Relaxed structures: Ga2PAs

In Ga2PAs, a fraction x of the P atoms was replaced by N. Every composition used one cell of 8 atoms with 2 of these sites, and the atoms and the lattice relaxed.

Ga2PAs (Cm), relaxed in PBE (VASP):
{"group": "Cm", "cell": {"a": 6.89, "b": 3.979, "c": 6.894, "beta": 109.45}, "sites": [["As", "2a", 0.375, 0.5, 0.6254], ["Ga", "2a", 0.0028, 0, 0.0077], ["Ga", "2a", 0.4971, 0, 0.492], ["P", "2a", 0.3751, 0, 0.1249]]}

Ga4PNAs2 (Pm), relaxed in PBE (VASP):
{"group": "Pm", "cell": {"a": 6.599, "b": 3.82, "c": 6.652, "beta": 109.23}, "sites": [["As", "1a", 0.8725, 0, 0.6291], ["As", "1b", 0.3795, 0.5, 0.6268], ["Ga", "1a", 0.0394, 0, 0.0228], ["Ga", "1a", 0.4812, 0, 0.4517], ["Ga", "1b", 0.4812, 0.5, 0.028], ["Ga", "1b", 0.9984, 0.5, 0.4899], ["N", "1a", 0.3712, 0, 0.128], ["P", "1b", 0.8765, 0.5, 0.1236]]}

Ga2NAs (Cm), relaxed in PBE (VASP):
{"group": "Cm", "cell": {"a": 6.311, "b": 3.63, "c": 6.445, "beta": 109.14}, "sites": [["As", "2a", 0.123, 0, 0.3685], ["Ga", "2a", 0.0161, 0.5, 0.5493], ["Ga", "2a", 0.4869, 0.5, 0.9599], ["N", "2a", 0.124, 0.5, 0.8723]]}
